Relaxed structures: Pt2Pd2GeSi

In Pt2Pd2GeSi, one Si atom in 6 (next to 4 Pd and 4 Pt) was replaced by Ni, Zn or Sb. All runs used one cell of 36 atoms, in which the atoms and the lattice relaxed.

Pt2Pd2GeSi (Cm), relaxed in PBEsol:
{"group": "Cm", "cell": {"a": 7.192, "b": 3.953, "c": 13.35, "beta": 96.36}, "sites": [["Ge", "2a", 0.0121, 0, 0.0016], ["Ge", "2a", 0.2397, 0, 0.7479], ["Pd", "2a", 0.0484, 0.5, 0.6796], ["Pd", "2a", 0.073, 0, 0.1935], ["Pd", "2a", 0.2035, 0.5, 0.0714], ["Pd", "2a", 0.3074, 0.5, 0.4362], ["Pt", "2a", 0.1752, 0, 0.5551], ["Pt", "2a", 0.3228, 0, 0.9401], ["Pt", "2a", 0.4295, 0.5, 0.8103], ["Pt", "2a", 0.4401, 0, 0.3134], ["Si", "2a", 0.2566, 0.5, 0.2539], ["Si", "2a", 0.4916, 0, 0.497]]}

Ni substituting for Si (next to 4 Pd and 4 Pt) in Pt2Pd2GeSi (Cm), 1 in 6, relaxed in PBEsol:
36
Lattice="-3.5602 -5.9869 0.0398 -3.5602 5.9869 0.0398 1.6588 0 -13.2535" pbc="T T T"
Pt -4.284 -1.986 -12.393
Pt -0.726 0 -12.415
Pt -4.284 1.986 -12.393
Pt -1.669 -2.012 -10.705
Pt -5.286 0 -10.679
Pt -1.669 2.012 -10.705
Ge -3.991 -1.974 -9.847
Ge -0.469 0 -9.848
Ge -3.991 1.974 -9.847
Pd -2.755 -3.992 -8.979
Pd -2.775 0 -9.011
Pd -2.755 3.992 -8.979
Pt -3.91 -2.014 -7.32
Pt -0.298 0 -7.33
Pt -3.91 2.014 -7.32
Si -2.678 -3.977 -6.55
Si -2.678 3.977 -6.55
Ni -2.681 0 -6.55
Pd -1.458 -2.005 -5.74
Pd -5.048 0 -5.721
Pd -1.458 2.005 -5.74
Pt -2.64 -3.992 -4.109
Pt -2.635 0 -4.077
Pt -2.64 3.992 -4.109
Si -1.443 -1.98 -3.354
Si -1.443 1.98 -3.354
Si -4.966 0 -3.33
Pd -0.197 0 -2.559
Pd -3.795 -2.013 -2.516
Pd -3.795 2.013 -2.516
Pd -1.341 -1.988 -0.932
Pd -4.881 0 -0.897
Pd -1.341 1.988 -0.932
Ge -3.635 -2 0.024
Ge -0.077 0 -0.032
Ge -3.635 2 0.024

Zn substituting for Si (next to 4 Pd and 4 Pt) in Pt2Pd2GeSi (Cm), 1 in 6, relaxed in PBEsol:
36
Lattice="-3.4815 -6.1178 0.1438 -3.4815 6.1178 0.1438 2.0087 0 -13.3887" pbc="T T T"
Pt -0.283 0 -12.488
Pt -3.761 -2.037 -12.341
Pt -3.761 2.037 -12.341
Pt -1.426 -2.05 -10.742
Pt -1.426 2.05 -10.742
Pt -4.923 0 -10.598
Ge -0.263 0 -9.936
Ge -3.733 -2.027 -9.783
Ge -3.733 2.027 -9.783
Pd -2.564 -4.075 -8.968
Pd -2.556 0 -8.995
Pd -2.564 4.075 -8.968
Pt -0.131 0 -7.415
Pt -3.708 -2.099 -7.257
Pt -3.708 2.099 -7.257
Si -2.494 -4.086 -6.51
Zn -2.492 0 -6.512
Si -2.494 4.086 -6.51
Pd -1.298 -2.062 -5.734
Pd -1.298 2.062 -5.734
Pd -4.808 0 -5.579
Pt -2.407 -4.077 -4.059
Pt -2.407 4.077 -4.059
Pt -2.405 0 -3.985
Si -1.226 -2.029 -3.333
Si -1.226 2.029 -3.333
Si -4.693 0 -3.182
Pd -0.011 0 -2.565
Pd -3.526 -2.058 -2.421
Pd -3.526 2.058 -2.421
Pd -1.159 -2.034 -0.893
Pd -1.159 2.034 -0.893
Pd -4.629 0 -0.743
Ge -3.463 -2.044 0.115
Ge -3.463 2.044 0.115
Ge -6.942 0 0.258

Sb substituting for Si (next to 4 Pd and 4 Pt) in Pt2Pd2GeSi (Cm), 1 in 6, relaxed in PBEsol:
36
Lattice="-3.662 -5.9288 -0.065 -3.662 5.9288 -0.065 1.3182 0 -13.2891" pbc="T T T"
Ge -2.476 -1.924 -13.351
Ge -2.476 1.924 -13.351
Pt -1.208 -3.939 -12.593
Pt -1.208 3.939 -12.593
Pt -1.119 0 -12.493
Pt -5.858 0 -10.936
Pt -2.122 -1.946 -10.83
Pt -2.122 1.946 -10.83
Ge -4.515 -2.018 -10.154
Ge -4.515 2.018 -10.154
Ge -0.873 0 -9.861
Pd -3.373 0 -9.313
Pd -3.167 -3.95 -9.149
Pd -3.167 3.95 -9.149
Pt -4.34 -2.038 -7.592
Pt -4.34 2.038 -7.592
Pt -0.316 0 -7.345
Si -2.909 -3.837 -6.651
Sb -2.877 0 -6.746
Si -2.909 3.837 -6.651
Pd -5.363 0 -5.889
Pd -1.504 -2.002 -5.726
Pd -1.504 2.002 -5.726
Pt -2.711 -3.944 -4.167
Pt -2.711 3.944 -4.167
Pt -2.689 0 -4.09
Si -5.117 0 -3.483
Si -1.462 -1.988 -3.335
Si -1.462 1.988 -3.335
Pd -3.895 -1.976 -2.602
Pd -0.216 0 -2.558
Pd -3.895 1.976 -2.602
Pd -5.097 0 -1.055
Pd -1.41 -1.979 -0.946
Pd -1.41 1.979 -0.946
Ge -0.122 0 -0.037
